Relaxed structures: Ti3PtSi4

Biaxial strain was applied to Ti3PtSi4 in the (001) plane. Positive strain is tensile. Indices refer to the conventional cell of the ordered crystal (Pm). The atoms and the rest of the lattice relaxed, so that the only stress is the imposed one.

Ti3PtSi4 (Pm), -1.5% biaxial strain in the (001) plane, relaxed in PBEsol (VASP):
{"group": "Pm", "cell": {"a": 4.849, "b": 3.661, "c": 6.476, "beta": 91.18}, "sites": [["Pt", "1a", 0.8803, 0, 0.1562], ["Si", "1a", 0.1451, 0, 0.5493], ["Si", "1a", 0.3543, 0, 0.051], ["Si", "1b", 0.6504, 0.5, 0.964], ["Si", "1b", 0.8517, 0.5, 0.4465], ["Ti", "1a", 0.6222, 0, 0.69], ["Ti", "1b", 0.1378, 0.5, 0.8177], ["Ti", "1b", 0.3582, 0.5, 0.3252]]}

Ti3PtSi4 (Pm), +1.5% biaxial strain in the (001) plane, relaxed in PBEsol (VASP):
{"group": "Pm", "cell": {"a": 4.997, "b": 3.772, "c": 6.201, "beta": 92.41}, "sites": [["Pt", "1a", 0.8892, 0, 0.1558], ["Si", "1a", 0.1387, 0, 0.5499], ["Si", "1a", 0.3596, 0, 0.0522], ["Si", "1b", 0.6516, 0.5, 0.9659], ["Si", "1b", 0.8488, 0.5, 0.4421], ["Ti", "1a", 0.6224, 0, 0.6821], ["Ti", "1b", 0.1386, 0.5, 0.8254], ["Ti", "1b", 0.3511, 0.5, 0.3265]]}

Ti3PtSi4 (Pm), +3% biaxial strain in the (001) plane, relaxed in PBEsol (VASP) (doubtful):
{"group": "Pm", "cell": {"a": 5.072, "b": 3.828, "c": 6.081, "beta": 93.76}, "sites": [["Pt", "1a", 0.9008, 0, 0.1511], ["Si", "1a", 0.1335, 0, 0.5498], ["Si", "1a", 0.3669, 0, 0.0531], ["Si", "1b", 0.654, 0.5, 0.9712], ["Si", "1b", 0.8409, 0.5, 0.4374], ["Ti", "1a", 0.6235, 0, 0.6819], ["Ti", "1b", 0.1401, 0.5, 0.8286], ["Ti", "1b", 0.3404, 0.5, 0.3268]]}

Ti3PtSi4 (Pm), +3% biaxial strain in the (001) plane, other dimensions held, relaxed in PBEsol (VASP):
{"group": "Pm", "cell": {"a": 5.071, "b": 3.828, "c": 6.331, "beta": 91.69}, "sites": [["Pt", "1a", 0.887, 0, 0.1527], ["Si", "1a", 0.139, 0, 0.5508], ["Si", "1a", 0.3564, 0, 0.0532], ["Si", "1b", 0.6525, 0.5, 0.9676], ["Si", "1b", 0.851, 0.5, 0.4394], ["Ti", "1a", 0.6209, 0, 0.6843], ["Ti", "1b", 0.141, 0.5, 0.8251], ["Ti", "1b", 0.3523, 0.5, 0.3268]]}
